Crystal record: YCrAl3 (Pnma)

The starting structure is that of SmNiAl3 (Pnma), with Ni replaced by Cr, and Sm replaced by Y.

VASP relaxed the atoms and the lattice in PBE, with PBE PAW potentials (Al, Cr_pv, Y_sv), a 520 eV cutoff, Gaussian smearing of 0.1 eV and 3×7×3 k-points along the computed cell's own vectors. The spins are collinear and spin–orbit coupling is left out, so no moment has an orbital part. An atom's moment is the part within a sphere round it, so the atoms' moments needn't add up to the cell's. In a test, such moments on V to Ni lay typically 0.2 to 0.4 μB from measured ordered moments. In a test, a search of spin orders like the one below ended with antiparallel spins for three in four known antiferromagnets, and with parallel ones for seven in eight ferromagnets.

Computing times, on virtual CPUs of a shared Intel Xeon server
Method | k-points | Work | Runs | Total CPU time
PBE (VASP) | 3×7×3 | 1 cell of 20 atoms, relaxed | 5 | 2.8 h
A total includes any relaxation, mostly from another method's geometry, and further runs for band edges, spin states, other properties or references, whose cells and meshes can differ.

The PBE formation energy is against the pure elements, each relaxed by the same method, and has no fitted corrections. In a test on known compounds, such values lay typically 0.05 eV per atom from measured enthalpies, and over 0.18 in one case of ten. It doesn't show whether the crystal is stable against other compounds.

Net spin moment of the 20-atom cell: PBE gives 9.31 μB
Formation energy: PBE gives −0.210 eV/atom
Volume: PBE gives 19.02 Å³ per atom

In PBE the state given has parallel spins, and no gap or one of under 0.1 eV. Its spins started with sizes of 3 μB on Cr. The crystal was first relaxed from a start with parallel spins, and two other patterns of signs were then tried at that geometry. The first state is the one given. The nearest other had antiparallel spins that cancel, and lay 19 meV per atom of Cr above it. An order that wasn't tried may lie lower. The relaxation kept the symmetry of the atoms and their starting spins. Any distortions of under 0.02 Å were then averaged out.

The crystal is orthorhombic, Pnma (No. 62), with a = 8.468 Å, b = 4.099 Å, c = 10.963 Å. These and the sites are of the conventional cell, and the computed one has 20 atoms.

Element | Site | Position | Spin moment in PBE (μB)
Al | 4c | 0.1566, 3/4, 0.2254 | −0.01
Al | 4c | 0.0515, 1/4, 0.5898 | −0.02
Al | 4c | 0.4037, 1/4, 0.2807 | −0.03
Cr | 4c | 0.1293, 1/4, 0.3663 | 2.31
Y | 4c | 0.1929, 1/4, 0.0161 | −0.03